Relaxed structures: Ge2Si3

The amount of Co in Ge2Si3 was varied, by putting it in place of one Si atom (site 2 of 3) in cells of 20 and 10 atoms. In each cell the atoms and the lattice relaxed.

Ge2Si3 (C2/m), relaxed in r2SCAN (VASP):
{"group": "C2/m", "cell": {"a": 20.28, "b": 3.91, "c": 5.519, "beta": 105.78}, "sites": [["Ge", "4i", 0.0511, 0, 0.9212], ["Ge", "4i", 0.1508, 0.5, 0.5215], ["Si", "4i", 0.0497, 0.5, 0.669], ["Si", "4i", 0.1518, 0, 0.2707], ["Si", "4i", 0.2497, 0, 0.121]]}

Ge2Si3 (C2/m), relaxed in PBE (CP2K):
{"group": "C2/m", "cell": {"a": 20.493, "b": 3.952, "c": 5.576, "beta": 105.76}, "sites": [["Ge", "4i", 0.0512, 0, 0.92], ["Ge", "4i", 0.151, 0.5, 0.5202], ["Si", "4i", 0.0496, 0.5, 0.6672], ["Si", "4i", 0.1523, 0, 0.269], ["Si", "4i", 0.2497, 0, 0.1199]]}

Co substituting for Si (site 2 of 3) in Ge2Si3 (C2/m), 8.33% Co, relaxed in r2SCAN (VASP):
20
Lattice="-1.5001 3.8794 5.2763 1.5123 3.926 -5.307 -8.5379 -1.9441 -5.248" pbc="T T T"
Ge -6.33 1.987 -9.618
Ge -5.105 3.922 -6.408
Co -1.504 3.856 -5.383
Si -5.523 1.96 -5.092
Ge -7.778 1.955 -4.314
Ge -1.86 1.959 -4.159
Si -4.077 1.938 -3.256
Si -4.056 5.877 -3.284
Si -8.168 0.017 -2.963
Si -8.188 3.906 -3.008
Si -0.365 1.965 -2.298
Si -0.361 5.875 -2.313
Si -4.433 3.913 -2.029
Si -4.296 0.014 -1.868
Ge -6.673 3.9 -1.161
Ge -0.922 0.032 -0.967
Ge -0.742 3.92 -0.994
Si -2.985 3.892 -0.206
Si -7.055 1.963 0.197
Ge -3.336 1.883 1.061

Co substituting for Si (site 2 of 3) in Ge2Si3 (C2/m), 8.33% Co, relaxed in PBEsol (GPAW):
20
Lattice="-1.5036 3.8824 5.2825 1.5167 3.9299 -5.3136 -8.5415 -1.9467 -5.2488" pbc="T T T"
Ge -6.339 1.99 -9.632
Ge -5.091 3.925 -6.407
Co -1.496 3.855 -5.381
Si -5.521 1.961 -5.09
Ge -7.783 1.954 -4.314
Ge -1.866 1.972 -4.172
Si -4.056 5.886 -3.282
Si -4.082 1.932 -3.249
Si -8.17 0.016 -2.956
Si -8.193 3.91 -3.009
Si -0.364 1.969 -2.305
Si -0.359 5.885 -2.32
Si -4.433 3.917 -2.036
Si -4.275 0.012 -1.85
Ge -6.674 3.903 -1.158
Ge -0.943 0.036 -0.974
Ge -0.741 3.927 -0.997
Si -2.99 3.892 -0.207
Si -7.061 1.965 0.205
Ge -3.341 1.868 1.053

Co substituting for Si (site 2 of 3) in Ge2Si3 (C2/m), 8.33% Co, relaxed in PBE (CP2K):
20
Lattice="-1.5186 3.9216 5.3379 1.5284 3.9641 -5.3663 -8.6284 -1.9632 -5.3067" pbc="T T T"
Ge -6.394 2.004 -9.718
Ge -5.157 3.961 -6.471
Co -1.526 3.902 -5.463
Si -5.577 1.98 -5.133
Ge -7.862 1.976 -4.353
Ge -1.881 1.993 -4.219
Si -4.123 1.959 -3.287
Si -4.108 5.937 -3.313
Si -8.261 0.016 -2.988
Si -8.28 3.947 -3.027
Si -0.366 1.983 -2.332
Si -0.36 5.933 -2.345
Si -4.476 3.953 -2.053
Si -4.34 0.014 -1.9
Ge -6.74 3.943 -1.161
Ge -0.934 0.028 -0.989
Ge -0.753 3.958 -1.009
Si -3.025 3.934 -0.212
Si -7.124 1.983 0.214
Ge -3.379 1.901 1.071

Co substituting for Si (site 2 of 3) in Ge2Si3 (C2/m), 16.7% Co, relaxed in r2SCAN (VASP):
10
Lattice="0 3.814 0 -1.8103 0 4.5138 9.0844 -1.907 4.1294" pbc="T T T"
Si 0.443 1.907 1.668
Si 4.569 1.907 3.237
Ge 2.095 1.907 3.417
Si 1.363 0 4.588
Ge -0.992 0 4.833
Co 6.175 1.907 4.926
Ge 4.852 0 5.134
Si 7.179 0 6.05
Si 2.825 0 6.37
Ge 6.051 1.907 7.508

Co substituting for Si (site 2 of 3) in Ge2Si3 (C2/m), 16.7% Co, relaxed in PBEsol (GPAW):
10
Lattice="0 3.8425 0 -1.7872 0 4.3641 9.1923 -1.9212 4.0823" pbc="T T T"
Si 0.505 1.921 1.646
Si 4.694 1.921 3.23
Ge 2.21 1.921 3.363
Si 1.373 0 4.471
Ge -1.001 0 4.609
Co 6.29 1.921 4.886
Ge 4.911 0 5.051
Si 7.33 0 5.743
Si 2.856 0 6.238
Ge 6.07 1.921 7.357

Co substituting for Si (site 2 of 3) in Ge2Si3 (C2/m), 16.7% Co, relaxed in PBE (CP2K):
10
Lattice="0 3.8328 0 -1.841 0 4.5717 9.197 -1.9164 4.1659" pbc="T T T"
Si 0.443 1.916 1.699
Si 4.645 1.916 3.264
Ge 2.134 1.916 3.457
Si 1.38 0 4.65
Ge -1.01 0 4.885
Co 6.261 1.916 4.971
Ge 4.876 0 5.19
Si 7.279 0 6.103
Si 2.838 0 6.453
Ge 6.093 1.916 7.589
